Crystal record: Ti4InAlN2 (P-6m2)

The starting structure is that of Ti2AlN (P6_3/mmc), with 1/2 of the Al replaced by In in one ordered arrangement.

VASP relaxed the cell in PBEsol, with PBE PAW potentials (N, Al, Ti_sv, In_d), a 520 eV cutoff, Gaussian smearing of 0.1 eV. A copy was also relaxed with the machine-learned potential PET-OMAD-S.

Computing times, on virtual CPUs of a shared server
Method | k-points | One run
PBEsol (VASP) | 16×16×3 | 3.2 min on 2 CPUs
PET-OMAD-S | n/a | under 1 s on 1 CPU
One run is the wall time to compute the 8-atom cell from scratch, at fixed geometry with those k-points, plus any analysis of its bands, orbitals and charges, which differs between methods.

The density of states is a broadened average over interpolated bands, and can be 20% or more from the value at the Fermi level itself.

Hexagonal, P-6m2 (No. 187), with a = 3.009 Å, c = 13.726 Å
N 2h (1/3, 2/3, 0.2448)
Al 1a (0, 0, 0)
Ti 2i (2/3, 1/3, 0.1617), 2g (0, 0, 0.3262)
In 1f (2/3, 1/3, 1/2)

Property | PBEsol | PET-OMAD-S
Formation energy (eV/atom) | −1.262 | −1.271
Volume per atom (Å³) | 13.46 | 13.44
Bulk modulus (GPa) | n/a | 142
Density of states at E_F (states/eV per atom) | 0.48 | n/a

It has no band gap in PBEsol, and the states at the Fermi level are mainly Ti d.

At 0 K, PET-OMAD-S finds no imaginary vibration in a supercell of 32 atoms.